Relaxed structures: Hf3Ti5N8

A uniaxial stress strained Hf3Ti5N8 along [100]. Positive strain is tensile. The atoms and the rest of the lattice relaxed, so that the only stress is the imposed one.

Hf3Ti5N8 (Pmmm), -0.8% uniaxial strain along [100], relaxed in PBE (Quantum ESPRESSO):
{"group": "Pmmm", "cell": {"a": 4.344, "b": 4.39, "c": 8.786}, "sites": [["Hf", "1f", 0.5, 0.5, 0], ["Hf", "2s", 0.5, 0, 0.2535], ["N", "1b", 0.5, 0, 0], ["N", "1d", 0.5, 0, 0.5], ["N", "1e", 0, 0.5, 0], ["N", "1g", 0, 0.5, 0.5], ["N", "2q", 0, 0, 0.2525], ["N", "2t", 0.5, 0.5, 0.2534], ["Ti", "1a", 0, 0, 0], ["Ti", "1c", 0, 0, 0.5], ["Ti", "1h", 0.5, 0.5, 0.5], ["Ti", "2r", 0, 0.5, 0.2627]]}

Hf3Ti5N8 (Pmmm), +0.8% uniaxial strain along [100], relaxed in PBE (Quantum ESPRESSO):
{"group": "Pmmm", "cell": {"a": 4.381, "b": 4.414, "c": 8.757}, "sites": [["Hf", "1f", 0.5, 0.5, 0], ["Hf", "2r", 0, 0.5, 0.2538], ["N", "1b", 0.5, 0, 0], ["N", "1d", 0.5, 0, 0.5], ["N", "1e", 0, 0.5, 0], ["N", "1g", 0, 0.5, 0.5], ["N", "2q", 0, 0, 0.2523], ["N", "2t", 0.5, 0.5, 0.2534], ["Ti", "1a", 0, 0, 0], ["Ti", "1c", 0, 0, 0.5], ["Ti", "1h", 0.5, 0.5, 0.5], ["Ti", "2s", 0.5, 0, 0.2618]]}

Hf3Ti5N8 (Pmmm), +1.6% uniaxial strain along [100], relaxed in PBE (Quantum ESPRESSO):
{"group": "Pmmm", "cell": {"a": 4.377, "b": 4.449, "c": 8.744}, "sites": [["Hf", "1f", 0.5, 0.5, 0], ["Hf", "2r", 0, 0.5, 0.2539], ["N", "1b", 0.5, 0, 0], ["N", "1d", 0.5, 0, 0.5], ["N", "1e", 0, 0.5, 0], ["N", "1g", 0, 0.5, 0.5], ["N", "2q", 0, 0, 0.2522], ["N", "2t", 0.5, 0.5, 0.2534], ["Ti", "1a", 0, 0, 0], ["Ti", "1c", 0, 0, 0.5], ["Ti", "1h", 0.5, 0.5, 0.5], ["Ti", "2s", 0.5, 0, 0.2614]]}

Hf3Ti5N8 (Pmmm), +1.6% uniaxial strain along [100], other dimensions held, relaxed in PBE (Quantum ESPRESSO):
{"group": "Pmmm", "cell": {"a": 4.385, "b": 4.449, "c": 8.772}, "sites": [["Hf", "1f", 0.5, 0.5, 0], ["Hf", "2r", 0, 0.5, 0.254], ["N", "1b", 0.5, 0, 0], ["N", "1d", 0.5, 0, 0.5], ["N", "1e", 0, 0.5, 0], ["N", "1g", 0, 0.5, 0.5], ["N", "2q", 0, 0, 0.2523], ["N", "2t", 0.5, 0.5, 0.2533], ["Ti", "1a", 0, 0, 0], ["Ti", "1c", 0, 0, 0.5], ["Ti", "1h", 0.5, 0.5, 0.5], ["Ti", "2s", 0.5, 0, 0.262]]}
